Relaxed structures: TaTe2

In TaTe2, a fraction x of the Te atoms was replaced by Se. Every composition used one cell of 9 atoms with 6 of these sites, and the atoms and the lattice relaxed.

TaTe2 (C2/m), relaxed in r2SCAN+D3(BJ) (our DFT code):
{"group": "C2/m", "cell": {"a": 14.82, "b": 3.659, "c": 9.445, "beta": 111.26}, "sites": [["Ta", "2a", 0, 0, 0], ["Ta", "4i", 0.139, 0.5, 0.2903], ["Te", "4i", 0.0054, 0, 0.3066], ["Te", "4i", 0.1479, 0.5, 0.0137], ["Te", "4i", 0.2047, 0.5, 0.6201]]}

TaTe2 (C2/m), relaxed in rVV10 (our DFT code):
{"group": "C2/m", "cell": {"a": 15.055, "b": 3.703, "c": 9.577, "beta": 111.27}, "sites": [["Ta", "2a", 0, 0, 0], ["Ta", "4i", 0.1384, 0.5, 0.289], ["Te", "4i", 0.0052, 0, 0.3079], ["Te", "4i", 0.1482, 0.5, 0.0124], ["Te", "4i", 0.2045, 0.5, 0.6206]]}

TaTe2 (C2/m), relaxed in BEEF-vdW (VASP):
{"group": "C2/m", "cell": {"a": 15.392, "b": 3.665, "c": 9.703, "beta": 113.02}, "sites": [["Ta", "2a", 0, 0, 0], ["Ta", "4i", 0.1381, 0.5, 0.2882], ["Te", "4i", 0.0075, 0, 0.3041], ["Te", "4i", 0.146, 0.5, 0.0162], ["Te", "4i", 0.2068, 0.5, 0.6172]]}

TaTe2 (C2/m), relaxed in HSE06+D3(BJ) (our DFT code):
{"group": "C2/m", "cell": {"a": 14.193, "b": 3.568, "c": 9.077, "beta": 109.51}, "sites": [["Ta", "2a", 0, 0, 0], ["Ta", "4i", 0.1374, 0.5, 0.2885], ["Te", "4i", 0.0005, 0, 0.6876], ["Te", "4i", 0.1527, 0.5, 0.0067], ["Te", "4i", 0.2011, 0.5, 0.6221]]}

TaTe2 (C2/m), relaxed in LDA (SIESTA):
{"group": "C2/m", "cell": {"a": 14.463, "b": 3.604, "c": 9.236, "beta": 110.5}, "sites": [["Ta", "2a", 0, 0, 0], ["Ta", "4i", 0.1378, 0.5, 0.2894], ["Te", "4i", 0.0018, 0, 0.3109], ["Te", "4i", 0.1508, 0.5, 0.0096], ["Te", "4i", 0.2023, 0.5, 0.622]]}

Ta3Te5Se (Cm), relaxed in r2SCAN+D3(BJ) (our DFT code):
{"group": "Cm", "cell": {"a": 14.784, "b": 3.633, "c": 9.247, "beta": 110.78}, "sites": [["Se", "2a", 0.02, 0, 0.3028], ["Ta", "2a", 0.1363, 0.5, 0.2884], ["Ta", "2a", 0.3582, 0, 0.7132], ["Ta", "2a", 0.4994, 0.5, 0.0024], ["Te", "2a", 0.146, 0.5, 0.0067], ["Te", "2a", 0.2013, 0.5, 0.6245], ["Te", "2a", 0.2956, 0, 0.3765], ["Te", "2a", 0.354, 0, 0.0002], ["Te", "2a", 0.4892, 0.5, 0.6854]]}

Ta3Te5Se (Cm), relaxed in rVV10 (our DFT code):
{"group": "Cm", "cell": {"a": 15.046, "b": 3.672, "c": 9.376, "beta": 110.82}, "sites": [["Se", "2a", 0.0192, 0, 0.3039], ["Ta", "2a", 0.1358, 0.5, 0.2875], ["Ta", "2a", 0.3589, 0, 0.7146], ["Ta", "2a", 0.4993, 0.5, 0.0016], ["Te", "2a", 0.1464, 0.5, 0.0058], ["Te", "2a", 0.2014, 0.5, 0.6251], ["Te", "2a", 0.2956, 0, 0.3761], ["Te", "2a", 0.3539, 0, 0.0018], ["Te", "2a", 0.4894, 0.5, 0.6836]]}

Ta3Te5Se (Cm), relaxed in HSE06+D3(BJ) (our DFT code):
{"group": "Cm", "cell": {"a": 14.105, "b": 3.549, "c": 8.915, "beta": 109.08}, "sites": [["Se", "2a", 0.0122, 0, 0.3078], ["Ta", "2a", 0.1343, 0.5, 0.287], ["Ta", "2a", 0.3606, 0, 0.7147], ["Ta", "2a", 0.4992, 0.5, 0.0023], ["Te", "2a", 0.1515, 0.5, 0.0018], ["Te", "2a", 0.1983, 0.5, 0.6256], ["Te", "2a", 0.2992, 0, 0.3755], ["Te", "2a", 0.3484, 0, 0.0051], ["Te", "2a", 0.4965, 0.5, 0.6803]]}

Ta3Te2Se4 (Cm), relaxed in r2SCAN+D3(BJ) (our DFT code):
{"group": "Cm", "cell": {"a": 14.272, "b": 3.514, "c": 9.251, "beta": 112.49}, "sites": [["Se", "2a", 0.0125, 0, 0.2915], ["Se", "2a", 0.2908, 0, 0.3893], ["Se", "2a", 0.3638, 0, 0.9783], ["Se", "2a", 0.4807, 0.5, 0.6972], ["Ta", "2a", 0.0045, 0, 0.9994], ["Ta", "2a", 0.1435, 0.5, 0.2943], ["Ta", "2a", 0.3559, 0, 0.7057], ["Te", "2a", 0.1614, 0.5, 0.016], ["Te", "2a", 0.187, 0.5, 0.6283]]}

Ta3Te2Se4 (Cm), relaxed in rVV10 (our DFT code):
{"group": "Cm", "cell": {"a": 14.462, "b": 3.551, "c": 9.341, "beta": 112.15}, "sites": [["Se", "2a", 0.0112, 0, 0.2935], ["Se", "2a", 0.2906, 0, 0.3888], ["Se", "2a", 0.363, 0, 0.9813], ["Se", "2a", 0.4821, 0.5, 0.6943], ["Ta", "2a", 0.0038, 0, 0.9981], ["Ta", "2a", 0.1424, 0.5, 0.2928], ["Ta", "2a", 0.3575, 0, 0.7081], ["Te", "2a", 0.1618, 0.5, 0.0141], ["Te", "2a", 0.1875, 0.5, 0.629]]}

Ta3Te2Se4 (Cm), relaxed in BEEF-vdW (VASP):
{"group": "Cm", "cell": {"a": 14.948, "b": 3.518, "c": 9.617, "beta": 114.93}, "sites": [["Se", "2a", 0.0148, 0, 0.2857], ["Se", "2a", 0.2883, 0, 0.3947], ["Se", "2a", 0.3653, 0, 0.974], ["Se", "2a", 0.4795, 0.5, 0.7023], ["Ta", "2a", 0.0038, 0, 0.9985], ["Ta", "2a", 0.1431, 0.5, 0.2922], ["Ta", "2a", 0.357, 0, 0.708], ["Te", "2a", 0.1588, 0.5, 0.0213], ["Te", "2a", 0.1894, 0.5, 0.6234]]}

Ta3Te2Se4 (Cm), relaxed in HSE06+D3(BJ) (our DFT code):
{"group": "Cm", "cell": {"a": 13.716, "b": 3.43, "c": 8.852, "beta": 110.31}, "sites": [["Se", "2a", 0.006, 0, 0.2991], ["Se", "2a", 0.2932, 0, 0.3849], ["Se", "2a", 0.3593, 0, 0.9875], ["Se", "2a", 0.4872, 0.5, 0.6886], ["Ta", "2a", 0.0033, 0, 0.9973], ["Ta", "2a", 0.141, 0.5, 0.2929], ["Ta", "2a", 0.3586, 0, 0.7082], ["Te", "2a", 0.1657, 0.5, 0.0097], ["Te", "2a", 0.1858, 0.5, 0.6318]]}

Ta3Te2Se4 (Cm), relaxed in LDA (SIESTA):
{"group": "Cm", "cell": {"a": 13.908, "b": 3.456, "c": 8.966, "beta": 111.18}, "sites": [["Se", "2a", 0.0077, 0, 0.2987], ["Se", "2a", 0.2923, 0, 0.3866], ["Se", "2a", 0.3602, 0, 0.9866], ["Se", "2a", 0.4861, 0.5, 0.6886], ["Ta", "2a", 0.0026, 0, 0.9966], ["Ta", "2a", 0.1411, 0.5, 0.2928], ["Ta", "2a", 0.3591, 0, 0.7087], ["Te", "2a", 0.1638, 0.5, 0.0104], ["Te", "2a", 0.1871, 0.5, 0.6311]]}

Ta3TeSe5 (Cm), relaxed in rVV10 (our DFT code):
{"group": "Cm", "cell": {"a": 14.194, "b": 3.521, "c": 9.077, "beta": 110.18}, "sites": [["Se", "2a", 0.0122, 0, 0.3004], ["Se", "2a", 0.1482, 0.5, 0.0128], ["Se", "2a", 0.2937, 0, 0.3803], ["Se", "2a", 0.3605, 0, 0.9856], ["Se", "2a", 0.4875, 0.5, 0.6916], ["Ta", "2a", 0.0046, 0, 0.9985], ["Ta", "2a", 0.1439, 0.5, 0.2897], ["Ta", "2a", 0.3599, 0, 0.7077], ["Te", "2a", 0.1895, 0.5, 0.6335]]}

Ta3TeSe5 (Cm), relaxed in HSE06+D3(BJ) (our DFT code):
{"group": "Cm", "cell": {"a": 13.477, "b": 3.4, "c": 8.661, "beta": 108.64}, "sites": [["Se", "2a", 0.0071, 0, 0.3116], ["Se", "2a", 0.1439, 0.5, 0.0105], ["Se", "2a", 0.2035, 0.5, 0.6219], ["Se", "2a", 0.3473, 0, 0.9903], ["Se", "2a", 0.4935, 0.5, 0.6958], ["Ta", "2a", 0.1392, 0.5, 0.2925], ["Ta", "2a", 0.3573, 0, 0.7103], ["Ta", "2a", 0.4955, 0.5, 0.0017], ["Te", "2a", 0.3127, 0, 0.3653]]}

TaSe2 (C2/m), relaxed in r2SCAN+D3(BJ) (our DFT code):
{"group": "C2/m", "cell": {"a": 13.782, "b": 3.483, "c": 8.774, "beta": 110.23}, "sites": [["Se", "4i", 0.0168, 0, 0.308], ["Se", "4i", 0.1443, 0.5, 0.0165], ["Se", "4i", 0.1988, 0.5, 0.6319], ["Ta", "2a", 0, 0, 0], ["Ta", "4i", 0.1525, 0.5, 0.3062]]}

TaSe2 (C2/m), relaxed in rVV10 (our DFT code):
{"group": "C2/m", "cell": {"a": 13.899, "b": 3.523, "c": 8.886, "beta": 109.93}, "sites": [["Se", "4i", 0.0143, 0, 0.3091], ["Se", "4i", 0.1459, 0.5, 0.0144], ["Se", "4i", 0.1989, 0.5, 0.6311], ["Ta", "2a", 0, 0, 0], ["Ta", "4i", 0.1504, 0.5, 0.3027]]}

TaSe2 (C2/m), relaxed in BEEF-vdW (VASP):
{"group": "C2/m", "cell": {"a": 14.392, "b": 3.502, "c": 9.082, "beta": 112.55}, "sites": [["Se", "4i", 0.0194, 0, 0.3039], ["Se", "4i", 0.1417, 0.5, 0.0194], ["Se", "4i", 0.2015, 0.5, 0.6273], ["Ta", "2a", 0, 0, 0], ["Ta", "4i", 0.1517, 0.5, 0.3037]]}

TaSe2 (C2/m), relaxed in HSE06+D3(BJ) (our DFT code):
{"group": "C2/m", "cell": {"a": 13.226, "b": 3.409, "c": 8.509, "beta": 108.8}, "sites": [["Se", "4i", 0.0093, 0, 0.3121], ["Se", "4i", 0.1499, 0.5, 0.012], ["Se", "4i", 0.1959, 0.5, 0.6335], ["Ta", "2a", 0, 0, 0], ["Ta", "4i", 0.1495, 0.5, 0.3034]]}

TaSe2 (C2/m), relaxed in LDA (SIESTA):
{"group": "C2/m", "cell": {"a": 13.333, "b": 3.415, "c": 8.573, "beta": 109.23}, "sites": [["Se", "4i", 0.0086, 0, 0.3123], ["Se", "4i", 0.1499, 0.5, 0.012], ["Se", "4i", 0.1966, 0.5, 0.632], ["Ta", "2a", 0, 0, 0], ["Ta", "4i", 0.1483, 0.5, 0.3024]]}
